Crystal record: NpB2Ge (R-3m)

This crystal was built from NpB2C (R-3m) by replacing C by Ge.

Structure relaxed by PBEsol in our DFT code. Also run on that structure: the hybrid HSE06 (our DFT code).

Computing times, on virtual CPUs of a shared AMD EPYC server
Method | k-points | One run
PBEsol (our DFT code) | 6×6×6 | 2 min on 1 CPU
r2SCAN (VASP) | 6×6×6 | not given
MVS (VASP) | 6×6×6 | not given
HSE06 (our DFT code) | 6×6×6 | 9.3 min on 16 CPUs
HISS (our DFT code) | 6×6×6 | 11 min on 16 CPUs
One run is the wall time to compute the 12-atom cell from scratch, at fixed geometry with those k-points, plus any analysis of its bands, orbitals and charges, which differs between methods.

A machine-learned potential finds that this structure, once disturbed, distorts and gains at least 259 meV per atom. In compounds of U, Np and Pu the orbital moment opposes the spin and is usually the larger, so a spin moment doesn't compare with a measured moment. Several 5f metals to which DFT gives moments, such as δ-Pu and UAl2, really have no magnetic order. Spin-orbit coupling is strong in a 5f shell, and a method leaves it out unless its name or settings say otherwise. Spin-orbit coupling splits 5f bands by about 1 eV, so the gaps, masses and densities of states of a method without it are rough. PBEsol: Without a Hubbard U, the 5f levels lie too near the Fermi level, and PBEsol's volumes for magnetic 5f compounds are typically 4 to 5% below the measured ones. HSE06: A partly filled 5f shell can settle in one of several states, which need not be the lowest, nor the same in every cell. HSE06 tends to make a metal's bands too wide and its moments too large, so a GGA is often nearer to measurement. The density of states is a broadened average over interpolated bands, and can be 20% or more from the value at the Fermi level itself. Bulk NpB2Ge was computed with parallel spins. At its relaxed geometry under PBEsol, the lower of two antiparallel starts ends within 15 meV per magnetic atom, so the true order is left open.

data_NpB2Ge
_symmetry_space_group_name_H-M 'R-3m'
_symmetry_Int_Tables_number 166
_cell_length_a 7.427
_cell_length_b 7.427
_cell_length_c 11.53
_cell_angle_alpha 90
_cell_angle_beta 90
_cell_angle_gamma 120
loop_
_atom_site_label
_atom_site_fract_x
_atom_site_fract_y
_atom_site_fract_z
B1 0 0.2295 0.5
Ge1 0 0.5 0.5
Np1 0 0 0
Np2 0 0 0.33

At 0 K, the machine-learned potential PET-OMat-S finds it unstable, with imaginary vibration at the zone centre (down to 117i cm⁻¹). In PBEsol it is unstable against its elements.

Method | Formation energy (eV/atom) | Spin moment per atom (μB) | Volume per atom (Å³) | Density of states within 0.4 eV of E_F (states/eV per atom)
PBEsol | 0.438 | 0.90 | 15.30 | 1.63
HSE06 | n/a | 0.92 | n/a | 0.29

It has no band gap in PBEsol, and the states at the Fermi level are mainly Np f. It has none in HSE06 or HISS either.